Crystal record: V3CN2 (Ima2)

This crystal was derived from Ta3CN2 (Ima2; itself made from TaN by substitution) by replacing Ta by V.

How was it computed?
The geometry is from r2SCAN (our DFT code, 500 eV cutoff) under symmetry constraints. Values from PBEsol (our DFT code) follow a separate relaxation.

Computing times, on virtual CPUs of a shared AMD EPYC server
Method | k-points | One run
r2SCAN (our DFT code) | 8×8×8 | 81 s on 1 CPU
PBEsol (our DFT code) | 8×8×8 | 70 s on 1 CPU
SCAN (VASP) | 8×8×8 | not given
HSE06 (our DFT code) | 8×8×8 | 85 s on 8 CPUs
PBEsol+DMFT (w2dynamics) | 8×8×8 | not given
One run is the wall time to compute the 12-atom cell from scratch, at fixed geometry with those k-points, plus any analysis of its bands, orbitals and charges, which differs between methods. DMFT's k-points and times are for primitive cells, which can have fewer atoms, and one run covers its bands and all the iterations of its loop.

The formation energy's elemental references include diamond-cubic C. The resistivity is only the part that phonons cause in a perfect, ordered crystal, by the Boltzmann equation with harmonic phonons and no thermal expansion. In tests, half of 74 compounds measured 1.1 to 2 times r2SCAN's value, or 1.2 to 2.1 times PBEsol's, in part from their defects. A quarter measured more, carbides often several times as much, and a few about a third less than was computed. The mean over directions is the inverse of the mean conductivity, and is near a polycrystal's value.

What does the calculation predict?
Property | r2SCAN | PBEsol
Formation energy (eV/atom) | −0.849 | −0.822
Volume per atom (Å³) | 9.38 | 9.21
Resistivity from phonons at 300 K (mean over directions), in μΩ cm | 29.4 | 25.0
Bulk modulus (GPa) | n/a | 297

It has no band gap in r2SCAN, and the states at the Fermi level are mainly V d. It has none in HSE06 either. Dynamical mean-field theory (PBEsol+DMFT in w2dynamics; U = 5.8 eV and J = 0.64 eV on V d; a static U of 6 eV on N p) describes the paramagnet at 600 K. Such results depend on U and J, and some true Mott insulators stay metals. The paramagnet is a Fermi liquid. It has a mass enhancement of 1.2 and no large unscreened d moment.

What is known of its stability?
At 0 K, r2SCAN finds no imaginary vibration in a supercell of 96 atoms, though the machine-learned potential SevenNet-0 finds it unstable against strain.

Where are the atoms?
The crystal is orthorhombic (Ima2). Its primitive cell in fractional coordinates:
a, b, c = 5.595, 5.595, 5.595 Å; α, β, γ = 122.44°, 81.45°, 127.76°
C 0.2484 0.8078 0.9406
C 0.8671 0.3078 0.0594
N 0.6341 0.383 0.7511
N 0.8639 0.8072 0.5566
N 0.2506 0.3072 0.4434
N 0.6319 0.883 0.2489
V 0.2498 0.0032 0.7466
V 0.5831 0.2477 0.3321
V 0.9156 0.2511 0.6679
V 0.2566 0.5032 0.2534
V 0.5831 0.7511 0.8354
V 0.9156 0.7477 0.1646